Relaxed structures: MgCu2SiS4

Biaxial strain was applied to MgCu2SiS4 in the (010) plane. Positive strain is tensile. The atoms and the rest of the lattice relaxed, so that the only stress is the imposed one.

MgCu2SiS4 (Pmn21), relaxed in SCAN+rVV10 (VASP):
{"group": "Pmn2_1", "cell": {"a": 7.504, "b": 6.365, "c": 6.135}, "sites": [["Cu", "4b", 0.2476, 0.8217, 0.9995], ["Mg", "2a", 0, 0.6577, 0.5094], ["S", "2a", 0, 0.3054, 0.6595], ["S", "2a", 0, 0.6415, 0.1106], ["S", "4b", 0.2288, 0.1605, 0.1306], ["Si", "2a", 0, 0.3211, 0.0074]]}

MgCu2SiS4 (Pmn21), relaxed in LDA (CP2K):
{"group": "Pmn2_1", "cell": {"a": 7.462, "b": 6.299, "c": 6.109}, "sites": [["Cu", "4b", 0.2483, 0.8231, 0], ["Mg", "2a", 0, 0.6554, 0.5068], ["S", "2a", 0, 0.298, 0.6592], ["S", "2a", 0, 0.6456, 0.1045], ["S", "4b", 0.228, 0.1581, 0.1344], ["Si", "2a", 0, 0.3207, 0.0077]]}

MgCu2SiS4 (Pmn21), -1.2% biaxial strain in the (010) plane, relaxed in r2SCAN (our DFT code):
{"group": "Pmn2_1", "cell": {"a": 7.453, "b": 6.481, "c": 6.096}, "sites": [["Cu", "4b", 0.2455, 0.8233, 0.9999], ["Mg", "2a", 0, 0.6552, 0.5129], ["S", "2a", 0, 0.3064, 0.6577], ["S", "2a", 0, 0.6356, 0.1115], ["S", "4b", 0.2296, 0.1585, 0.1288], ["Si", "2a", 0, 0.3199, 0.0075]]}

MgCu2SiS4 (Pmn21), -1.2% biaxial strain in the (010) plane, relaxed in PBEsol (our DFT code):
{"group": "Pmn2_1", "cell": {"a": 7.43, "b": 6.426, "c": 6.058}, "sites": [["Cu", "4b", 0.2454, 0.8219, 0], ["Mg", "2a", 0, 0.6555, 0.5135], ["S", "2a", 0, 0.3026, 0.655], ["S", "2a", 0, 0.6389, 0.1095], ["S", "4b", 0.23, 0.1551, 0.1307], ["Si", "2a", 0, 0.3191, 0.0077]]}

MgCu2SiS4 (Pmn21), -1.2% biaxial strain in the (010) plane, relaxed in SCAN+rVV10 (VASP):
{"group": "Pmn2_1", "cell": {"a": 7.409, "b": 6.443, "c": 6.066}, "sites": [["Cu", "4b", 0.2457, 0.8221, 0.0004], ["Mg", "2a", 0, 0.6559, 0.512], ["S", "2a", 0, 0.3067, 0.657], ["S", "2a", 0, 0.636, 0.1113], ["S", "4b", 0.2301, 0.1576, 0.1292], ["Si", "2a", 0, 0.3194, 0.0076]]}

MgCu2SiS4 (Pmn21), -1.2% biaxial strain in the (010) plane, relaxed in LDA (CP2K):
{"group": "Pmn2_1", "cell": {"a": 7.372, "b": 6.378, "c": 6.036}, "sites": [["Cu", "4b", 0.2458, 0.8223, 0.9998], ["Mg", "2a", 0, 0.6554, 0.5123], ["S", "2a", 0, 0.3003, 0.6562], ["S", "2a", 0, 0.6393, 0.1067], ["S", "4b", 0.2288, 0.1538, 0.1324], ["Si", "2a", 0, 0.3188, 0.0077]]}

MgCu2SiS4 (Pmn21), -2.4% biaxial strain in the (010) plane, relaxed in r2SCAN (our DFT code):
{"group": "Pmn2_1", "cell": {"a": 7.363, "b": 6.562, "c": 6.022}, "sites": [["Cu", "4b", 0.2427, 0.823, 0.0005], ["Mg", "2a", 0, 0.6539, 0.5167], ["S", "2a", 0, 0.3078, 0.6547], ["S", "2a", 0, 0.6293, 0.1128], ["S", "4b", 0.2309, 0.1548, 0.1271], ["Si", "2a", 0, 0.3175, 0.0076]]}

MgCu2SiS4 (Pmn21), -2.4% biaxial strain in the (010) plane, relaxed in PBEsol (our DFT code):
{"group": "Pmn2_1", "cell": {"a": 7.339, "b": 6.51, "c": 5.984}, "sites": [["Cu", "4b", 0.2424, 0.8209, 0.0001], ["Mg", "2a", 0, 0.6544, 0.5184], ["S", "2a", 0, 0.3043, 0.652], ["S", "2a", 0, 0.632, 0.1115], ["S", "4b", 0.2312, 0.1508, 0.1286], ["Si", "2a", 0, 0.3163, 0.0079]]}

MgCu2SiS4 (Pmn21), -2.4% biaxial strain in the (010) plane, relaxed in SCAN+rVV10 (VASP):
{"group": "Pmn2_1", "cell": {"a": 7.319, "b": 6.528, "c": 5.993}, "sites": [["Cu", "4b", 0.2453, 0.82, 0.0009], ["Mg", "2a", 0, 0.6568, 0.5153], ["S", "2a", 0, 0.3108, 0.6545], ["S", "2a", 0, 0.6296, 0.1121], ["S", "4b", 0.231, 0.1526, 0.1275], ["Si", "2a", 0, 0.3168, 0.0083]]}

MgCu2SiS4 (Pmn21), -2.4% biaxial strain in the (010) plane, relaxed in LDA (CP2K):
{"group": "Pmn2_1", "cell": {"a": 7.282, "b": 6.46, "c": 5.963}, "sites": [["Cu", "4b", 0.2429, 0.8217, 0.9998], ["Mg", "2a", 0, 0.654, 0.5172], ["S", "2a", 0, 0.3019, 0.6533], ["S", "2a", 0, 0.6327, 0.1087], ["S", "4b", 0.2301, 0.1498, 0.1302], ["Si", "2a", 0, 0.3164, 0.0078]]}

MgCu2SiS4 (Pmn21), -3.6% biaxial strain in the (010) plane, relaxed in r2SCAN (our DFT code):
{"group": "Pmn2_1", "cell": {"a": 7.272, "b": 6.647, "c": 5.948}, "sites": [["Cu", "4b", 0.2392, 0.8226, 0.0009], ["Mg", "2a", 0, 0.6523, 0.5213], ["S", "2a", 0, 0.3088, 0.6516], ["S", "2a", 0, 0.6225, 0.1144], ["S", "4b", 0.2323, 0.1511, 0.1251], ["Si", "2a", 0, 0.3148, 0.0076]]}

MgCu2SiS4 (Pmn21), -3.6% biaxial strain in the (010) plane, relaxed in PBEsol (our DFT code):
{"group": "Pmn2_1", "cell": {"a": 7.249, "b": 6.598, "c": 5.911}, "sites": [["Cu", "4b", 0.2386, 0.82, 0.0002], ["Mg", "2a", 0, 0.6529, 0.524], ["S", "2a", 0, 0.3055, 0.6488], ["S", "2a", 0, 0.6245, 0.1137], ["S", "4b", 0.2326, 0.1465, 0.1262], ["Si", "2a", 0, 0.3133, 0.008]]}

MgCu2SiS4 (Pmn21), -3.6% biaxial strain in the (010) plane, relaxed in SCAN+rVV10 (VASP):
{"group": "Pmn2_1", "cell": {"a": 7.229, "b": 6.604, "c": 5.919}, "sites": [["Cu", "4b", 0.239, 0.8197, 0.9994], ["Mg", "2a", 0, 0.6534, 0.5227], ["S", "2a", 0, 0.3092, 0.6513], ["S", "2a", 0, 0.6223, 0.116], ["S", "4b", 0.2328, 0.1487, 0.125], ["Si", "2a", 0, 0.3137, 0.0082]]}

MgCu2SiS4 (Pmn21), -3.6% biaxial strain in the (010) plane, relaxed in LDA (CP2K):
{"group": "Pmn2_1", "cell": {"a": 7.193, "b": 6.546, "c": 5.889}, "sites": [["Cu", "4b", 0.2396, 0.822, 0.0008], ["Mg", "2a", 0, 0.6507, 0.52], ["S", "2a", 0, 0.3024, 0.6506], ["S", "2a", 0, 0.626, 0.1097], ["S", "4b", 0.232, 0.1468, 0.1284], ["Si", "2a", 0, 0.3135, 0.0084]]}

MgCu2SiS4 (Pmn21), -3.6% biaxial strain in the (010) plane, other dimensions held, relaxed in r2SCAN (our DFT code):
{"group": "Pmn2_1", "cell": {"a": 7.272, "b": 6.406, "c": 5.948}, "sites": [["Cu", "4b", 0.2421, 0.8203, 0.9989], ["Mg", "2a", 0, 0.6556, 0.5178], ["S", "2a", 0, 0.3066, 0.6536], ["S", "2a", 0, 0.6318, 0.1152], ["S", "4b", 0.2317, 0.1528, 0.1276], ["Si", "2a", 0, 0.317, 0.0075]]}

MgCu2SiS4 (Pmn21), -3.6% biaxial strain in the (010) plane, other dimensions held, relaxed in PBEsol (our DFT code):
{"group": "Pmn2_1", "cell": {"a": 7.249, "b": 6.346, "c": 5.911}, "sites": [["Cu", "4b", 0.2416, 0.8171, 0.9976], ["Mg", "2a", 0, 0.6558, 0.5207], ["S", "2a", 0, 0.3027, 0.6513], ["S", "2a", 0, 0.6338, 0.1154], ["S", "4b", 0.2321, 0.1485, 0.1283], ["Si", "2a", 0, 0.3156, 0.0079]]}

MgCu2SiS4 (Pmn21), -3.6% biaxial strain in the (010) plane, other dimensions held, relaxed in SCAN+rVV10 (VASP):
{"group": "Pmn2_1", "cell": {"a": 7.229, "b": 6.365, "c": 5.919}, "sites": [["Cu", "4b", 0.2405, 0.8217, 0.999], ["Mg", "2a", 0, 0.6543, 0.518], ["S", "2a", 0, 0.3046, 0.6525], ["S", "2a", 0, 0.6323, 0.1158], ["S", "4b", 0.2324, 0.1531, 0.128], ["Si", "2a", 0, 0.3169, 0.0068]]}

MgCu2SiS4 (Pmn21), -3.6% biaxial strain in the (010) plane, other dimensions held, relaxed in LDA (CP2K):
{"group": "Pmn2_1", "cell": {"a": 7.193, "b": 6.299, "c": 5.889}, "sites": [["Cu", "4b", 0.2426, 0.8181, 0.9976], ["Mg", "2a", 0, 0.6558, 0.5188], ["S", "2a", 0, 0.3012, 0.6527], ["S", "2a", 0, 0.6348, 0.1124], ["S", "4b", 0.2309, 0.148, 0.1301], ["Si", "2a", 0, 0.316, 0.0079]]}
